Relaxed structures: SnGe

Films of SnGe with (010) faces were cut to different thicknesses. Hydrogen caps every broken bond. The in-plane lattice was held at the bulk's, and all atoms relaxed.

SnGe (Imm2), relaxed in PBE (GPAW):
{"group": "Imm2", "cell": {"a": 4.385, "b": 14.351, "c": 7.593}, "sites": [["Ge", "4d", 0, 0.3403, 0.6555], ["Ge", "4d", 0, 0.4098, 0.3501], ["Sn", "4d", 0, 0.0979, 0.3173], ["Sn", "4d", 0, 0.1523, 0.6771]]}

The (010) surface of SnGe (Imm2), 7.2 Å film, hydrogen-capped, relaxed in PBE (GPAW):
12
Lattice="4.3853 0 0 0 7.593 0 0 0 20.8623" pbc="T T F"
H 2.193 1.561 6.53
H 0 4.771 6.684
Ge 0 4.924 8.247
Sn 2.193 1.389 8.261
Sn 2.193 6.231 9.007
Ge 0 2.619 9.178
Ge 0 2.619 11.684
Sn 2.193 6.231 11.855
Sn 2.193 1.389 12.601
Ge 0 4.924 12.615
H 0 4.771 14.178
H 2.193 1.561 14.332

The (010) surface of SnGe (Imm2), 14.4 Å film, hydrogen-capped, relaxed in PBE (GPAW):
20
Lattice="4.3853 0 0 0 7.593 0 0 0 28.0454" pbc="T T F"
H 2.193 1.716 6.618
H 0 4.592 6.681
Ge 0 4.868 8.23
Sn 2.193 1.419 8.336
Sn 2.193 6.219 8.89
Ge 0 2.619 9.3
Sn 2.193 6.234 11.734
Ge 0 2.656 11.822
Sn 2.193 1.343 12.685
Ge 0 5.014 12.677
Ge 2.193 1.218 15.368
Sn 0 5.139 15.36
Ge 2.193 6.452 16.224
Sn 0 2.438 16.311
Ge 2.193 6.415 18.746
Sn 0 2.423 19.156
Sn 0 5.216 19.71
Ge 2.193 1.071 19.816
H 2.193 0.796 21.365
H 0 5.512 21.428

The (010) surface of SnGe (Imm2), 21.5 Å film, hydrogen-capped, relaxed in PBE (GPAW):
28
Lattice="4.3853 0 0 0 7.593 0 0 0 35.2285" pbc="T T F"
H 2.193 1.737 6.63
H 0 4.567 6.674
Ge 0 4.858 8.22
Sn 2.193 1.422 8.346
Sn 2.193 6.214 8.877
Ge 0 2.622 9.32
Sn 2.193 6.22 11.721
Ge 0 2.658 11.849
Sn 2.193 1.318 12.671
Ge 0 5.025 12.694
Ge 2.193 1.175 15.355
Sn 0 5.168 15.392
Sn 0 2.436 16.206
Ge 2.193 6.447 16.328
Ge 2.193 6.447 18.9
Sn 0 2.436 19.022
Sn 0 5.168 19.836
Ge 2.193 1.175 19.874
Ge 0 5.025 22.534
Sn 2.193 1.318 22.558
Ge 0 2.658 23.38
Sn 2.193 6.22 23.507
Ge 0 2.622 25.908
Sn 2.193 6.214 26.352
Sn 2.193 1.422 26.883
Ge 0 4.858 27.009
H 2.193 1.737 28.598
H 0 4.567 28.555
